Relaxed structures: MgIr6Ga6

Hydrostatic pressure was applied to MgIr6Ga6. The atoms and the lattice relaxed at each pressure.

MgIr6Ga6 (P6/mmm), at 4 GPa, relaxed in PBEsol (VASP):
{"group": "P6/mmm", "cell": {"a": 5.363, "c": 8.0}, "sites": [["Ga", "2c", "1/3", "2/3", 0], ["Ga", "2d", "1/3", "2/3", 0.5], ["Ga", "2e", 0, 0, 0.3445], ["Ir", "6i", 0, 0.5, 0.2472], ["Mg", "1a", 0, 0, 0]]}

MgIr6Ga6 (P6/mmm), at 8 GPa, relaxed in PBEsol (VASP):
{"group": "P6/mmm", "cell": {"a": 5.33, "c": 7.955}, "sites": [["Ga", "2c", "1/3", "2/3", 0], ["Ga", "2d", "1/3", "2/3", 0.5], ["Ga", "2e", 0, 0, 0.3446], ["Ir", "6i", 0, 0.5, 0.2472], ["Mg", "1a", 0, 0, 0]]}

MgIr6Ga6 (P6/mmm), at 16 GPa, relaxed in PBEsol (VASP):
{"group": "P6/mmm", "cell": {"a": 5.273, "c": 7.875}, "sites": [["Ga", "2c", "1/3", "2/3", 0], ["Ga", "2d", "1/3", "2/3", 0.5], ["Ga", "2e", 0, 0, 0.3448], ["Ir", "6i", 0, 0.5, 0.2471], ["Mg", "1a", 0, 0, 0]]}
